Orthorhombic Mn5PdCo6 from first principles

Mn5PdCo6 was built from Mn5FeCo6 (Cmmm) by replacing Fe by Pd.

The geometry is from r2SCAN (VASP, 500 eV cutoff) under symmetry constraints. Values from PBEsol (VASP) and the machine-learned potential MACE-MPA-0 follow a separate relaxation.

Computing times, on virtual CPUs of a shared Intel Xeon server
Method | k-points | One run
r2SCAN (VASP) | 9×9×6 | 25 min on 16 CPUs
PBEsol (VASP) | 9×9×6 | 5.3 min on 16 CPUs
MACE-MPA-0 | n/a | under 1 s on 1 CPU
One run is the wall time to compute the 12-atom cell from scratch, at fixed geometry with those k-points, plus any analysis of its bands, orbitals and charges, which differs between methods.

r2SCAN tends to overstate a metal's moments. The formation energy's elemental references include antiferromagnetic fcc Mn. The density of states is a broadened average over interpolated bands, and can be 20% or more from the value at the Fermi level itself. The spins were started parallel, and another order may lie lower. A review of the runs doubts the density of states from r2SCAN (VASP), as the average over energy may be far from the value at the Fermi level itself, and can even change the other way.

data_Mn5PdCo6
_symmetry_space_group_name_H-M 'Cmmm'
_symmetry_Int_Tables_number 65
_cell_length_a 4.099
_cell_length_b 12.313
_cell_length_c 5.795
_cell_angle_alpha 90
_cell_angle_beta 90
_cell_angle_gamma 90
loop_
_atom_site_label
_atom_site_fract_x
_atom_site_fract_y
_atom_site_fract_z
Mn1 0 0 0
Mn2 0 0.3323 0
Mn3 0 0.3301 0.5
Pd1 0 0 0.5
Co1 0 0.5 0.2477
Co2 0 0.1666 0.2489

Property | r2SCAN | PBEsol | MACE-MPA-0
Formation energy (eV/atom) | −0.098 | 0.072 | 0.020
Spin moment per atom (μB) | 2.25 | 1.72 | n/a
Volume per atom (Å³) | 12.19 | 11.29 | 12.13
Bulk modulus (GPa) | n/a | n/a | 166
Density of states within 0.4 eV of E_F (states/eV per atom) | 0.95 | 1.14 | n/a

It has no band gap in r2SCAN, and the states at the Fermi level are mainly Co d and Mn d.

At 0 K, MACE-MPA-0 finds no imaginary vibration at the zone centre.